Ta2Pt2S6TeSe (Cm)

This crystal was built from NbPtS3Se (Pm; itself made from PtS2 by substitution) by replacing 50% of the Se by Te in an ordered pattern, then replacing Nb by Ta.

We optimised the atoms and lattice with plane-wave PBEsol in our DFT code, keeping the symmetry. We then ran the hybrid HSE06 (our DFT code) and mTASK (VASP) on the result.

Computing times, on virtual CPUs of a shared AMD EPYC server
Method | k-points | One run
PBEsol (our DFT code) | 6×6×6 | 1.9 min on 1 CPU
r2SCAN (GPAW) | 6×6×6 | not given
mTASK (VASP) | 6×6×6 | not given
HSEsol (our DFT code) | 3×3×3 | 67 s on 2 CPUs
HSE06 (our DFT code) | 6×6×6 | 1.9 min on 8 CPUs
One run is the wall time to compute the 12-atom cell from scratch, at fixed geometry with those k-points, plus any analysis of its bands, orbitals and charges, which differs between methods.

The formation energy's elemental references include the S8 molecule. HSE06 tends to make a metal's bands too wide and its moments too large, so a GGA is often nearer to measurement. mTASK is a more strongly nonlocal form of the meta-GGA TASK, made for the gaps of low-dimensional materials. The density of states is a broadened average over interpolated bands, and can be 20% or more from the value at the Fermi level itself.

The crystal is monoclinic, Cm (No. 8), with a = 11.435 Å, b = 6.967 Å, c = 8.052 Å, β = 132.7°. Its sites are S 4b (0.0459, 0.251, 0.830), 2a (0.6555, 0, 0.635), 2a (0.1596, 0, 0.632), 4b (0.4854, 0.253, 0.165); Te 2a (0.3142, 0, 0.336); Se 2a (0.7971, 0, 0.345); Ta 4b (0.2668, 0.255, 0.563); Pt 2a (0.9880, 0, 0.965), 2a (0.4895, 0, 0.969).

Property | Method and value
Formation energy (eV/atom) | PBEsol gives −0.619
Volume per atom (Å³) | PBEsol gives 19.65
Density of states within 0.4 eV of E_F (states/eV per atom) | PBEsol gives 0.37, HSE06 gives 0.26, mTASK gives 0.29

It has no band gap in PBEsol. It has none in HSE06 either. The machine-learned potential SevenNet-l3i5 has no result, as it relaxes the parent to another structure.